Relaxed structures: CsP4F13

A uniaxial stress strained CsP4F13 along [001]. Positive strain is tensile. Indices refer to the conventional cell of the ordered crystal (I-4). The atoms and the rest of the lattice relaxed, so that the only stress is the imposed one.

CsP4F13 (I-4), relaxed in PBE (VASP):
{"group": "I-4", "cell": {"a": 9.936, "c": 6.889}, "sites": [["Cs", "2a", 0, 0, 0], ["F", "2d", 0, 0.5, 0.75], ["F", "8g", 0.0817, 0.1909, 0.3701], ["F", "8g", 0.0884, 0.2381, 0.708], ["F", "8g", 0.1039, 0.681, 0.0227], ["P", "8g", 0.042, 0.3166, 0.5149]]}

CsP4F13 (I-4), -0.75% uniaxial strain along [001], relaxed in PBE (VASP):
{"group": "I-4", "cell": {"a": 9.963, "c": 6.837}, "sites": [["Cs", "2a", 0, 0, 0], ["F", "2d", 0, 0.5, 0.75], ["F", "8g", 0.0818, 0.1905, 0.3697], ["F", "8g", 0.0888, 0.239, 0.7097], ["F", "8g", 0.1041, 0.6803, 0.0243], ["P", "8g", 0.042, 0.3164, 0.5145]]}

CsP4F13 (I-4), -1.5% uniaxial strain along [001], relaxed in PBE (VASP):
{"group": "I-4", "cell": {"a": 9.993, "c": 6.785}, "sites": [["Cs", "2a", 0, 0, 0], ["F", "2d", 0, 0.5, 0.75], ["F", "8g", 0.0821, 0.1905, 0.3687], ["F", "8g", 0.0886, 0.2397, 0.7109], ["F", "8g", 0.1044, 0.6802, 0.0254], ["P", "8g", 0.0422, 0.3165, 0.5138]]}

CsP4F13 (I-4), -2.25% uniaxial strain along [001], relaxed in PBE (VASP):
{"group": "I-4", "cell": {"a": 10.024, "c": 6.733}, "sites": [["Cs", "2a", 0, 0, 0], ["F", "2d", 0, 0.5, 0.75], ["F", "8g", 0.0823, 0.1903, 0.3681], ["F", "8g", 0.0886, 0.2405, 0.7125], ["F", "8g", 0.1047, 0.6798, 0.0266], ["P", "8g", 0.0423, 0.3164, 0.5133]]}

CsP4F13 (I-4), -2.25% uniaxial strain along [001], other dimensions held, relaxed in PBE (VASP):
{"group": "I-4", "cell": {"a": 9.934, "c": 6.733}, "sites": [["Cs", "2a", 0, 0, 0], ["F", "2d", 0, 0.5, 0.75], ["F", "8g", 0.0832, 0.1885, 0.3684], ["F", "8g", 0.0914, 0.2401, 0.7122], ["F", "8g", 0.1032, 0.6795, 0.0292], ["P", "8g", 0.0422, 0.3155, 0.5134]]}
